Relaxed structures: Cd2OSe

In Cd2OSe, every Cd atom was replaced by Ca, Mn, Cu or Pb. Each began in the structure of Cd2OSe, and the atoms and the lattice relaxed within its symmetry.

Cd2OSe (I-42d), relaxed in PBE0 (our DFT code):
{"group": "I-42d", "cell": {"a": 5.628, "c": 10.9}, "sites": [["Cd", "8d", 0.183, 0.75, 0.125], ["O", "4a", 0, 0, 0], ["Se", "4b", 0, 0, 0.5]]}

Cd2OSe (I-42d), relaxed in WC (SIESTA):
{"group": "I-42d", "cell": {"a": 5.62, "c": 10.816}, "sites": [["Cd", "8d", 0.1812, 0.75, 0.125], ["O", "4a", 0, 0, 0], ["Se", "4b", 0, 0, 0.5]]}

Ca2OSe (I-42d), unstable to distortion according to a learned potential, relaxed in r2SCAN (our DFT code):
{"group": "I-42d", "cell": {"a": 6.632, "c": 7.931}, "sites": [["Ca", "8d", 0.172, 0.75, 0.125], ["O", "4a", 0, 0, 0], ["Se", "4b", 0, 0, 0.5]]}

Ca2OSe (I-42d), unstable to distortion according to a learned potential, relaxed in PBEsol (our DFT code):
{"group": "I-42d", "cell": {"a": 6.59, "c": 7.804}, "sites": [["Ca", "8d", 0.172, 0.75, 0.125], ["O", "4a", 0, 0, 0], ["Se", "4b", 0, 0, 0.5]]}

Ca2OSe (I-42d), unstable to distortion according to a learned potential, relaxed in HSE06 (our DFT code):
{"group": "I-42d", "cell": {"a": 6.613, "c": 8.065}, "sites": [["Ca", "8d", 0.1712, 0.75, 0.125], ["O", "4a", 0, 0, 0], ["Se", "4b", 0, 0, 0.5]]}

Pb2OSe (I-42d), unstable to distortion according to a learned potential, relaxed in PBEsol (our DFT code):
{"group": "I-42d", "cell": {"a": 6.18, "c": 11.986}, "sites": [["O", "4a", 0, 0, 0], ["Pb", "8d", 0.1779, 0.75, 0.125], ["Se", "4b", 0, 0, 0.5]]}

Pb2OSe (I-42d), unstable to distortion according to a learned potential, relaxed in PBE0 (our DFT code):
{"group": "I-42d", "cell": {"a": 6.267, "c": 11.94}, "sites": [["O", "4a", 0, 0, 0], ["Pb", "8d", 0.1776, 0.75, 0.125], ["Se", "4b", 0, 0, 0.5]]}

Pb2OSe (I-42d), unstable to distortion according to a learned potential, relaxed in HSE06 (our DFT code):
{"group": "I-42d", "cell": {"a": 6.264, "c": 11.96}, "sites": [["O", "4a", 0, 0, 0], ["Pb", "8d", 0.1776, 0.75, 0.125], ["Se", "4b", 0, 0, 0.5]]}

Pb2OSe (I-42d), unstable to distortion according to a learned potential, relaxed in WC (SIESTA):
{"group": "I-42d", "cell": {"a": 6.246, "c": 11.964}, "sites": [["O", "4a", 0, 0, 0], ["Pb", "8d", 0.1791, 0.75, 0.125], ["Se", "4b", 0, 0, 0.5]]}

Mn2OSe (I-42d), held on the lattice of Cd2OSe, spin-polarized, relaxed in r2SCAN (our DFT code):
{"group": "I-42d", "cell": {"a": 5.608, "c": 10.965}, "sites": [["Mn", "8d", 0.1701, 0.75, 0.125], ["O", "4a", 0, 0, 0], ["Se", "4b", 0, 0, 0.5]]}

Mn2OSe (I-42d), held on the lattice of Cd2OSe, spin-polarized, relaxed in PBEsol (our DFT code):
{"group": "I-42d", "cell": {"a": 5.578, "c": 10.88}, "sites": [["Mn", "8d", 0.1698, 0.75, 0.125], ["O", "4a", 0, 0, 0], ["Se", "4b", 0, 0, 0.5]]}

Mn2OSe (I-42d), held on the lattice of Cd2OSe, spin-polarized, relaxed in HSE06 (our DFT code):
{"group": "I-42d", "cell": {"a": 5.632, "c": 10.907}, "sites": [["Mn", "8d", 0.171, 0.75, 0.125], ["O", "4a", 0, 0, 0], ["Se", "4b", 0, 0, 0.5]]}
